SnGe3RuP4 (P1)

This crystal was built from Ge4RuP4 (P1) by replacing 25% of the Ge by Sn in an ordered pattern.

Method
Structure relaxed by HSE06 in our DFT code. Relaxed separately: r2SCAN (our DFT code) and the machine-learned potential PET-MAD-S 1.6.

Computing times, on virtual CPUs of a shared AMD EPYC server
Method | k-points | One run
HSE06 (our DFT code) | 4×3×3 | 91 s on 1 CPU
r2SCAN (our DFT code) | 6×5×4 | 1.7 min on 1 CPU
LAK (VASP) | 6×5×4 | not given
PET-MAD-S 1.6 | n/a | under 1 s on 1 CPU
One run is the wall time to compute the 9-atom cell from scratch, at fixed geometry with those k-points, plus any analysis of its bands, orbitals and charges, which differs between methods. Semilocal runs correct the energies, forces and stresses of HSE06 (our DFT code) for a coarse k-mesh, and a single run's time leaves them out.

The formation energy's elemental references include orthorhombic P. The HSE06 k-mesh is coarse, which can put its gap about 0.05 eV off.

Structure
data_SnGe3RuP4
_symmetry_space_group_name_H-M 'P1'
_symmetry_Int_Tables_number 1
_cell_length_a 5.149
_cell_length_b 5.841
_cell_length_c 6.438
_cell_angle_alpha 85.58
_cell_angle_beta 68.6
_cell_angle_gamma 70.91
loop_
_atom_site_label
_atom_site_fract_x
_atom_site_fract_y
_atom_site_fract_z
P1 0.149 0.9879 0.3075
P2 0.3354 0.2059 0.7781
P3 0.6545 0.3929 0.1005
P4 0.7355 0.6434 0.5647
Sn1 0.2389 0.3379 0.4275
Ge1 0.3554 0.5789 0.8855
Ge2 0.6647 0.7676 0.2191
Ge3 0.8399 0.9595 0.6878
Ru1 0.0013 0.9928 0.9994

Sn has 4 P at 2.47 to 2.50 Å.

Properties
Band gap (eV): HSE06 gives 1.70, r2SCAN gives 1.06
Formation energy (eV/atom): HSE06 gives −0.253, r2SCAN gives −0.207, PET-MAD-S 1.6 gives −0.227
Volume per atom (Å³): HSE06 gives 18.91, r2SCAN gives 19.09, PET-MAD-S 1.6 gives 19.18
Bulk modulus (GPa): PET-MAD-S 1.6 gives 97
Harmonic-mean electron mass (m_e): r2SCAN gives 0.228
Harmonic-mean hole mass (m_e): r2SCAN gives 1.12

In HSE06 the gap is indirect.

Stability
At 0 K, HSE06 finds no imaginary vibration at the zone centre. Its HSE06 energy of mixing from Ge4RuP4 and Sn4RuP4 in the P1 structure is +34 meV/atom.